Relaxed structures: BeO

Hydrostatic pressure was applied to BeO. The atoms and the lattice relaxed at each pressure.

BeO (F-43m), relaxed in WC (ABINIT):
{"group": "F-43m", "cell": {"a": 3.798}, "sites": [["Be", "4a", 0, 0, 0], ["O", "4c", 0.25, 0.25, 0.25]]}

BeO (F-43m), relaxed in vdW-DF3-opt1 (Quantum ESPRESSO):
{"group": "F-43m", "cell": {"a": 3.798}, "sites": [["Be", "4a", 0, 0, 0], ["O", "4c", 0.25, 0.25, 0.25]]}

BeO (F-43m), relaxed in r2SCAN+D3(BJ) (GPAW):
{"group": "F-43m", "cell": {"a": 3.809}, "sites": [["Be", "4a", 0, 0, 0], ["O", "4c", 0.25, 0.25, 0.25]]}

BeO (F-43m), at 2 GPa, relaxed in r2SCAN (VASP):
{"group": "F-43m", "cell": {"a": 3.79}, "sites": [["Be", "4a", 0, 0, 0], ["O", "4c", 0.25, 0.25, 0.25]]}

BeO (F-43m), at 2 GPa, relaxed in PBEsol (Quantum ESPRESSO):
{"group": "F-43m", "cell": {"a": 3.79}, "sites": [["Be", "4a", 0, 0, 0], ["O", "4c", 0.25, 0.25, 0.25]]}

BeO (F-43m), at 2 GPa, relaxed in WC (ABINIT):
{"group": "F-43m", "cell": {"a": 3.787}, "sites": [["Be", "4a", 0, 0, 0], ["O", "4c", 0.25, 0.25, 0.25]]}

BeO (F-43m), at 2 GPa, relaxed in vdW-DF3-opt1 (Quantum ESPRESSO):
{"group": "F-43m", "cell": {"a": 3.787}, "sites": [["Be", "4a", 0, 0, 0], ["O", "4c", 0.25, 0.25, 0.25]]}

BeO (F-43m), at 2 GPa, relaxed in r2SCAN+D3(BJ) (GPAW):
{"group": "F-43m", "cell": {"a": 3.798}, "sites": [["Be", "4a", 0, 0, 0], ["O", "4c", 0.25, 0.25, 0.25]]}

BeO (F-43m), at 4 GPa, relaxed in r2SCAN (VASP):
{"group": "F-43m", "cell": {"a": 3.779}, "sites": [["Be", "4a", 0, 0, 0], ["O", "4c", 0.25, 0.25, 0.25]]}

BeO (F-43m), at 4 GPa, relaxed in PBEsol (Quantum ESPRESSO):
{"group": "F-43m", "cell": {"a": 3.779}, "sites": [["Be", "4a", 0, 0, 0], ["O", "4c", 0.25, 0.25, 0.25]]}

BeO (F-43m), at 4 GPa, relaxed in WC (ABINIT):
{"group": "F-43m", "cell": {"a": 3.776}, "sites": [["Be", "4a", 0, 0, 0], ["O", "4c", 0.25, 0.25, 0.25]]}

BeO (F-43m), at 4 GPa, relaxed in vdW-DF3-opt1 (Quantum ESPRESSO):
{"group": "F-43m", "cell": {"a": 3.776}, "sites": [["Be", "4a", 0, 0, 0], ["O", "4c", 0.25, 0.25, 0.25]]}

BeO (F-43m), at 4 GPa, relaxed in r2SCAN+D3(BJ) (GPAW):
{"group": "F-43m", "cell": {"a": 3.788}, "sites": [["Be", "4a", 0, 0, 0], ["O", "4c", 0.25, 0.25, 0.25]]}

BeO (F-43m), at 8 GPa, relaxed in r2SCAN (VASP):
{"group": "F-43m", "cell": {"a": 3.759}, "sites": [["Be", "4a", 0, 0, 0], ["O", "4c", 0.25, 0.25, 0.25]]}

BeO (F-43m), at 8 GPa, relaxed in PBEsol (Quantum ESPRESSO):
{"group": "F-43m", "cell": {"a": 3.758}, "sites": [["Be", "4a", 0, 0, 0], ["O", "4c", 0.25, 0.25, 0.25]]}

BeO (F-43m), at 8 GPa, relaxed in WC (ABINIT):
{"group": "F-43m", "cell": {"a": 3.755}, "sites": [["Be", "4a", 0, 0, 0], ["O", "4c", 0.25, 0.25, 0.25]]}

BeO (F-43m), at 8 GPa, relaxed in vdW-DF3-opt1 (Quantum ESPRESSO):
{"group": "F-43m", "cell": {"a": 3.755}, "sites": [["Be", "4a", 0, 0, 0], ["O", "4c", 0.25, 0.25, 0.25]]}

BeO (F-43m), at 8 GPa, relaxed in r2SCAN+D3(BJ) (GPAW):
{"group": "F-43m", "cell": {"a": 3.767}, "sites": [["Be", "4a", 0, 0, 0], ["O", "4c", 0.25, 0.25, 0.25]]}
